Relaxed structures: Si4GeSn3

One point defect at a time was put into Si4GeSn3: Sn-on-Si antisite (next to 4 Si); Si-on-Ge antisite. The perfect cell has 32 atoms. Its lattice was held, and the atoms relaxed.

A neutral Sn-on-Si antisite (next to 4 Si) in Si4GeSn3 (R3m), 32-atom cell, relaxed in PBEsol (GPAW):
{"group": "R3m", "cell": {"a": 8.252, "c": 41.151}, "sites": [["Ge", "3a", 0, 0, 0.369], ["Ge", "9b", 0.1675, 0.335, 0.7026], ["Si", "3a", 0, 0, 0.121], ["Si", "3a", 0, 0, 0.6885], ["Si", "3a", 0, 0, 0.9462], ["Si", "9b", 0.0001, 0.5, 0.1226], ["Si", "9b", 0.0211, 0.5105, 0.9444], ["Si", "9b", 0.167, 0.334, 0.0187], ["Si", "9b", 0.1671, 0.3342, 0.9614], ["Sn", "3a", 0, 0, 0.1822], ["Sn", "3a", 0, 0, 0.4334], ["Sn", "3a", 0, 0, 0.6267], ["Sn", "3a", 0, 0, 0.8834], ["Sn", "9b", 0.0007, 0.5004, 0.4333], ["Sn", "9b", 0.0065, 0.5033, 0.8821], ["Sn", "9b", 0.1669, 0.3338, 0.5181]]}

A neutral Si-on-Ge antisite in Si4GeSn3 (R3m), 32-atom cell, relaxed in PBEsol (GPAW):
{"group": "R3m", "cell": {"a": 8.252, "c": 41.151}, "sites": [["Ge", "9b", 0.0003, 0.5001, 0.8684], ["Si", "3a", 0, 0, 0.1279], ["Si", "3a", 0, 0, 0.1851], ["Si", "3a", 0, 0, 0.4464], ["Si", "3a", 0, 0, 0.622], ["Si", "3a", 0, 0, 0.8684], ["Si", "9b", 0.0001, 0.5, 0.4461], ["Si", "9b", 0.0008, 0.5004, 0.6219], ["Si", "9b", 0.1672, 0.3344, 0.4614], ["Si", "9b", 0.1694, 0.3388, 0.5187], ["Sn", "3a", 0, 0, 0.3833], ["Sn", "3a", 0, 0, 0.6843], ["Sn", "3a", 0, 0, 0.932], ["Sn", "9b", 0, 0.5, 0.3832], ["Sn", "9b", 0.0002, 0.5001, 0.9328], ["Sn", "9b", 0.0003, 0.5001, 0.6842]]}
